Relaxed structures: SnO

Sheets with different numbers of (010) layers were taken from layered SnO, stacked as in the bulk. Each sheet stands free in vacuum, and its atoms and in-plane lattice relaxed.

A sheet of SnO (Pmn21), 4 layers, relaxed in PBE+D3(BJ) (Quantum ESPRESSO):
16
Lattice="3.8331 0 0 0 3.3705 0 0 0 32.8374" pbc="T T F"
Sn 0.127 1.685 6.44
O 2.744 0 7.096
O 0.83 1.685 8.475
Sn 2.039 0 9.138
Sn 0.126 1.685 12.196
O 2.753 0 12.859
O 0.837 1.685 14.233
Sn 2.042 0 14.897
Sn 0.126 1.685 17.941
O 2.754 0 18.605
O 0.837 1.685 19.978
Sn 2.042 0 20.642
Sn 0.123 1.685 23.699
O 2.747 0 24.362
O 0.828 1.685 25.741
Sn 2.044 0 26.398
